Relaxed structures: GaAlNP

In GaAlNP, one N atom in 8 was replaced by C or O. All runs used one cell of 32 atoms, in which the atoms and the lattice relaxed.

GaAlNP (P-4m2), relaxed in PBEsol:
{"group": "P-4m2", "cell": {"a": 3.5, "c": 9.84}, "sites": [["Al", "2g", 0, 0.5, 0.6507], ["Ga", "2g", 0, 0.5, 0.1489], ["N", "2e", 0, 0, 0.2553], ["P", "1b", 0.5, 0.5, 0], ["P", "1c", 0.5, 0.5, 0.5]]}

GaAlNP (P-4m2), relaxed in r2SCAN+rVV10:
{"group": "P-4m2", "cell": {"a": 3.501, "c": 9.815}, "sites": [["Al", "2g", 0, 0.5, 0.6496], ["Ga", "2g", 0, 0.5, 0.1487], ["N", "2e", 0, 0, 0.2556], ["P", "1b", 0.5, 0.5, 0], ["P", "1c", 0.5, 0.5, 0.5]]}

GaAlNP (P-4m2), relaxed in HSE06:
{"group": "P-4m2", "cell": {"a": 3.506, "c": 9.835}, "sites": [["Al", "2g", 0, 0.5, 0.6492], ["Ga", "2g", 0, 0.5, 0.1495], ["N", "2e", 0, 0, 0.2559], ["P", "1b", 0.5, 0.5, 0], ["P", "1c", 0.5, 0.5, 0.5]]}

C substituting for N in GaAlNP (P-4m2), 1 in 8, relaxed in r2SCAN:
32
Lattice="0 6.9562 0 -6.9304 0 0 3.4652 3.4781 10.078" pbc="T T T"
P -5.22 1.748 0.019
P -1.71 1.748 0.019
P -5.22 5.208 0.019
P -1.71 5.208 0.019
Ga -3.465 1.731 1.468
Ga 0 1.722 1.515
Ga -3.465 5.226 1.468
Ga 0 5.235 1.515
N -3.465 3.478 2.537
N 0 3.478 2.573
N -3.465 6.956 2.568
N 0 6.956 2.605
Al -5.183 3.478 3.483
Al -1.747 3.478 3.483
Al -5.191 6.956 3.525
Al -1.74 6.956 3.525
P -5.187 1.76 5.015
P -1.744 1.76 5.015
P -5.187 5.196 5.015
P -1.744 5.196 5.015
Al -3.465 5.229 6.578
Al 0 5.201 6.559
Al -3.465 8.683 6.578
Al 0 8.711 6.559
N -3.465 3.478 7.515
N 0 3.478 7.514
N -3.465 6.956 7.515
C 0 6.956 7.506
Ga -1.725 3.478 8.612
Ga 1.725 3.478 8.612
Ga -1.696 6.956 8.571
Ga 1.696 6.956 8.571

C substituting for N in GaAlNP (P-4m2), 1 in 8, relaxed in PBEsol:
32
Lattice="0 6.9381 0 -6.9273 0 0 3.4637 3.4691 10.0726" pbc="T T T"
P -5.22 1.745 0.019
P -1.707 1.745 0.019
P -5.22 5.193 0.019
P -1.707 5.193 0.019
Ga -3.464 1.725 1.468
Ga 0 1.715 1.52
Ga -3.464 5.213 1.468
Ga 0 5.223 1.52
N -3.464 3.469 2.529
N 0 3.469 2.57
N -3.464 6.938 2.563
N 0 6.938 2.606
Al -5.179 3.469 3.471
Al -1.748 3.469 3.471
Al -5.187 6.938 3.518
Al -1.741 6.938 3.518
P -5.184 1.758 5.015
P -1.744 1.758 5.015
P -5.184 5.18 5.015
P -1.744 5.18 5.015
Al -3.464 5.214 6.58
Al 0 5.186 6.559
Al -3.464 8.662 6.58
Al 0 8.69 6.559
N -3.464 3.469 7.515
N 0 3.469 7.515
N -3.464 6.938 7.516
C 0 6.938 7.507
Ga -1.724 3.469 8.603
Ga 1.724 3.469 8.603
Ga -1.698 6.938 8.56
Ga 1.698 6.938 8.56

C substituting for N in GaAlNP (P-4m2), 1 in 8, relaxed in r2SCAN+rVV10:
32
Lattice="0 6.9435 0 -6.914 0 0 3.457 3.4718 10.0597" pbc="T T T"
P -5.208 1.745 0.018
P -1.706 1.745 0.018
P -5.208 5.199 0.018
P -1.706 5.199 0.018
Ga -3.457 1.727 1.465
Ga 0 1.718 1.514
Ga -3.457 5.216 1.465
Ga 0 5.226 1.514
N -3.457 3.472 2.529
N 0 3.472 2.567
N -3.457 6.944 2.561
N 0 6.944 2.6
Al -5.17 3.472 3.474
Al -1.744 3.472 3.474
Al -5.178 6.944 3.517
Al -1.736 6.944 3.517
P -5.174 1.757 5.005
P -1.74 1.757 5.005
P -5.174 5.186 5.005
P -1.74 5.186 5.005
Al 0 5.191 6.55
Al 0 8.696 6.55
Al -3.457 5.22 6.569
Al -3.457 8.667 6.569
N -3.457 3.472 7.503
N 0 3.472 7.502
N -3.457 6.944 7.503
C 0 6.944 7.493
Ga -1.721 3.472 8.597
Ga 1.721 3.472 8.597
Ga -1.693 6.944 8.556
Ga 1.693 6.944 8.556

C substituting for N in GaAlNP (P-4m2), 1 in 8, relaxed in HSE06:
32
Lattice="0 7.0057 0 -6.8694 0 0 3.4347 3.5029 10.0879" pbc="T T T"
P -5.175 1.759 0.006
P -1.694 1.759 0.006
P -5.175 5.247 0.006
P -1.694 5.247 0.006
Ga -3.435 1.743 1.49
Ga 0 1.733 1.538
Ga -3.435 5.263 1.49
Ga 0 5.272 1.538
N -3.435 3.503 2.536
N 0 3.503 2.573
N -3.435 7.006 2.568
N 0 7.006 2.605
Al -5.137 3.503 3.5
Al -1.733 3.503 3.5
Al -5.145 7.006 3.541
Al -1.725 7.006 3.541
P -5.142 1.77 5.001
P -1.727 1.77 5.001
P -5.142 5.235 5.001
P -1.727 5.235 5.001
Al 0 5.24 6.577
Al -3.435 5.268 6.59
Al -3.435 8.743 6.59
Al 0 8.771 6.577
N -3.435 3.503 7.514
N 0 3.503 7.514
N -3.435 7.006 7.516
C 0 7.006 7.505
Ga -1.71 3.503 8.617
Ga 1.71 3.503 8.617
Ga -1.686 7.006 8.582
Ga 1.686 7.006 8.582

O substituting for N in GaAlNP (P-4m2), 1 in 8, relaxed in r2SCAN:
32
Lattice="0 7.0387 0 -7.0662 0 0 3.5331 3.5194 9.7743" pbc="T T T"
Ga -3.533 1.771 1.475
Ga 0 1.764 1.463
Ga -3.533 5.268 1.475
Ga 0 5.275 1.463
N -3.533 3.519 2.515
N 0 3.519 2.495
N -3.533 7.039 2.493
N 0 7.039 2.489
Al -5.309 3.519 3.427
Al -1.757 3.519 3.427
Al -5.302 7.039 3.407
Al -1.764 7.039 3.407
P -1.761 5.29 4.893
P 1.761 5.29 4.893
P -1.761 8.788 4.893
P 1.761 8.788 4.893
Al 0 5.247 6.35
Al -3.533 5.263 6.338
Al -3.533 8.814 6.338
Al 0 8.83 6.35
O 0 7.039 7.248
N -3.533 3.519 7.272
N 0 3.519 7.284
N -3.533 7.039 7.257
Ga -1.774 3.519 8.305
Ga 1.774 3.519 8.305
Ga -1.886 7.039 8.35
Ga 1.886 7.039 8.35
P -1.758 5.273 9.771
P 1.758 5.273 9.771
P -1.758 8.805 9.771
P 1.758 8.805 9.771

O substituting for N in GaAlNP (P-4m2), 1 in 8, relaxed in PBEsol:
32
Lattice="0 7.0396 0 -7.0649 0 0 3.5325 3.5198 9.7419" pbc="T T T"
Ga -3.532 1.771 1.477
Ga 0 1.766 1.459
Ga -3.532 5.268 1.477
Ga 0 5.274 1.459
N -3.532 3.52 2.509
N 0 3.52 2.484
N -3.532 7.04 2.484
N 0 7.04 2.475
Al -5.309 3.52 3.411
Al -1.756 3.52 3.411
Al -5.302 7.04 3.386
Al -1.763 7.04 3.386
P -1.759 5.292 4.876
P 1.759 5.292 4.876
P -1.759 8.787 4.876
P 1.759 8.787 4.876
Al 0 5.248 6.339
Al -3.532 5.264 6.322
Al -3.532 8.815 6.322
Al 0 8.831 6.339
N -3.532 3.52 7.248
N -3.532 7.04 7.23
O 0 7.04 7.233
N 0 3.52 7.263
Ga -1.774 3.52 8.272
Ga 1.774 3.52 8.272
Ga -1.882 7.04 8.318
Ga 1.882 7.04 8.318
P -1.755 5.272 9.739
P 1.755 5.272 9.739
P -1.755 8.807 9.739
P 1.755 8.807 9.739

O substituting for N in GaAlNP (P-4m2), 1 in 8, relaxed in r2SCAN+rVV10:
32
Lattice="0 7.0272 0 -7.0533 0 0 3.5266 3.5136 9.7469" pbc="T T T"
Ga -3.527 1.768 1.472
Ga 0 1.761 1.458
Ga -3.527 5.259 1.472
Ga 0 5.266 1.458
N -3.527 3.514 2.508
N 0 3.514 2.487
N -3.527 7.027 2.485
N 0 7.027 2.479
Al -5.3 3.514 3.416
Al -1.754 3.514 3.416
Al -5.293 7.027 3.394
Al -1.76 7.027 3.394
P -1.757 5.282 4.879
P 1.757 5.282 4.879
P -1.757 8.772 4.879
P 1.757 8.772 4.879
Al 0 5.239 6.336
Al -3.527 5.255 6.322
Al -3.527 8.8 6.322
Al 0 8.816 6.336
N -3.527 7.027 7.236
O 0 7.027 7.232
N -3.527 3.514 7.253
N 0 3.514 7.266
Ga -1.771 3.514 8.281
Ga 1.771 3.514 8.281
Ga -1.879 7.027 8.324
Ga 1.879 7.027 8.324
P -1.754 5.265 9.743
P 1.754 5.265 9.743
P -1.754 8.79 9.743
P 1.754 8.79 9.743

O substituting for N in GaAlNP (P-4m2), 1 in 8, relaxed in HSE06:
32
Lattice="0 7.039 0 -7.0634 0 0 3.5317 3.5195 9.7699" pbc="T T T"
Ga -3.532 1.771 1.484
Ga 0 1.764 1.469
Ga -3.532 5.269 1.484
Ga 0 5.275 1.469
N -3.532 3.52 2.515
N 0 3.52 2.494
N -3.532 7.039 2.493
N 0 7.039 2.487
Al -5.308 3.52 3.425
Al -1.756 3.52 3.425
Al -5.301 7.039 3.404
Al -1.763 7.039 3.404
P -1.759 5.291 4.89
P 1.759 5.291 4.89
P -1.759 8.787 4.89
P 1.759 8.787 4.89
Al 0 5.244 6.349
Al -3.532 5.263 6.335
Al -3.532 8.815 6.335
Al 0 8.834 6.349
N -3.532 3.52 7.268
N 0 3.52 7.281
N -3.532 7.039 7.252
O 0 7.039 7.251
Ga -1.774 3.52 8.292
Ga 1.774 3.52 8.292
Ga -1.883 7.039 8.339
Ga 1.883 7.039 8.339
P -1.756 5.272 9.767
P 1.756 5.272 9.767
P -1.756 8.806 9.767
P 1.756 8.806 9.767
